VMo2CrN2 (P4mm)

VMo2CrN2 was derived from TaMo2CrN2 (P4mm; itself made from TaMoN by substitution) by replacing Ta by V.

PBEsol: plane-wave DFT (VASP), gave the structure
MACE-MPA-0: machine-learned potential, relaxed for itself
r2SCAN: meta-GGA DFT (Quantum ESPRESSO), at the PBEsol geometry

Computing times, on virtual CPUs of a shared AMD EPYC server
Method | k-points | One run
PBEsol (VASP) | 12×12×5 | not given
r2SCAN (Quantum ESPRESSO) | 12×12×5 | 9.3 min on 4 CPUs
OFR2 (VASP) | 12×12×5 | not given
MACE-MPA-0 | n/a | under 1 s on 1 CPU
PBEsol+DMFT (w2dynamics) | 18×18×8 | not given
One run is the wall time to compute the 6-atom cell from scratch, at fixed geometry with those k-points, plus any analysis of its bands, orbitals and charges, which differs between methods. DMFT's k-points and times are for primitive cells, which can have fewer atoms, and one run covers its bands and all the iterations of its loop.

The properties listed below are for a state with no moment on Cr. The density of states is a broadened average over interpolated bands, and can be 20% or more from the value at the Fermi level itself.

data_VMo2CrN2
_symmetry_space_group_name_H-M 'P4mm'
_symmetry_Int_Tables_number 99
_cell_length_a 2.85
_cell_length_b 2.85
_cell_length_c 7.893
_cell_angle_alpha 90
_cell_angle_beta 90
_cell_angle_gamma 90
loop_
_atom_site_label
_atom_site_fract_x
_atom_site_fract_y
_atom_site_fract_z
N1 0 0 0.3803
N2 0.5 0.5 0.6236
Cr1 0 0 0.6395
Mo1 0.5 0.5 0.8762
Mo2 0 0 0.1196
V1 0.5 0.5 0.3608

Formation energy (eV/atom): PBEsol gives −0.578, MACE-MPA-0 gives −0.449
Volume per atom (Å³): PBEsol gives 10.68, MACE-MPA-0 gives 10.99
Density of states at E_F (states/eV per atom): PBEsol gives 0.71, r2SCAN gives 0.63

It has no band gap in PBEsol, and the states at the Fermi level are mainly Cr d, Mo d and V d. Dynamical mean-field theory (PBEsol+DMFT in w2dynamics; U = 5.7 eV and J = 0.7 eV on Cr d; U = 3.7 eV and J = 0.53 eV on Mo d; U = 5.8 eV and J = 0.64 eV on V d; a static U of 6 eV on N p) describes the paramagnet at 600 K. Such results depend on U and J, and some true Mott insulators stay metals. The paramagnet is a metal whose quasiparticles are damped, so its mass enhancement is rough. It has a mass enhancement of 1.9 and unscreened d moments of up to 1.1 μB.

At 0 K, MACE-MPA-0 finds it unstable against strain.